Relaxed structures: KLiTe

Biaxial strain was applied to KLiTe in the (001) plane. Positive strain is tensile. The atoms and the rest of the lattice relaxed, so that the only stress is the imposed one.

KLiTe (P4/nmm), relaxed in PBE (GPAW):
{"group": "P4/nmm", "origin": 2, "cell": {"a": 4.843, "c": 7.762}, "sites": [["K", "2c", 0.25, 0.25, 0.3352], ["Li", "2a", 0.25, 0.75, 0], ["Te", "2c", 0.25, 0.25, 0.8014]]}

KLiTe (P4/nmm), -2% biaxial strain in the (001) plane, relaxed in PBE (GPAW):
{"group": "P4/nmm", "origin": 2, "cell": {"a": 4.747, "c": 7.906}, "sites": [["K", "2c", 0.25, 0.25, 0.3389], ["Li", "2a", 0.25, 0.75, 0], ["Te", "2c", 0.25, 0.25, 0.7999]]}

KLiTe (P4/nmm), -1% biaxial strain in the (001) plane, relaxed in PBE (GPAW):
{"group": "P4/nmm", "origin": 2, "cell": {"a": 4.795, "c": 7.834}, "sites": [["K", "2c", 0.25, 0.25, 0.337], ["Li", "2a", 0.25, 0.75, 0], ["Te", "2c", 0.25, 0.25, 0.8006]]}

KLiTe (P4/nmm), +1% biaxial strain in the (001) plane, relaxed in PBE (GPAW):
{"group": "P4/nmm", "origin": 2, "cell": {"a": 4.892, "c": 7.694}, "sites": [["K", "2c", 0.25, 0.25, 0.3335], ["Li", "2a", 0.25, 0.75, 0], ["Te", "2c", 0.25, 0.25, 0.8024]]}

KLiTe (P4/nmm), +2% biaxial strain in the (001) plane, relaxed in PBE (GPAW):
{"group": "P4/nmm", "origin": 2, "cell": {"a": 4.94, "c": 7.627}, "sites": [["K", "2c", 0.25, 0.25, 0.3319], ["Li", "2a", 0.25, 0.75, 0], ["Te", "2c", 0.25, 0.25, 0.8034]]}

KLiTe (P4/nmm), +2% biaxial strain in the (001) plane, other dimensions held, relaxed in PBE (GPAW):
{"group": "P4/nmm", "origin": 2, "cell": {"a": 4.94, "c": 7.762}, "sites": [["K", "2c", 0.25, 0.25, 0.3324], ["Li", "2a", 0.25, 0.75, 0], ["Te", "2c", 0.25, 0.25, 0.8037]]}
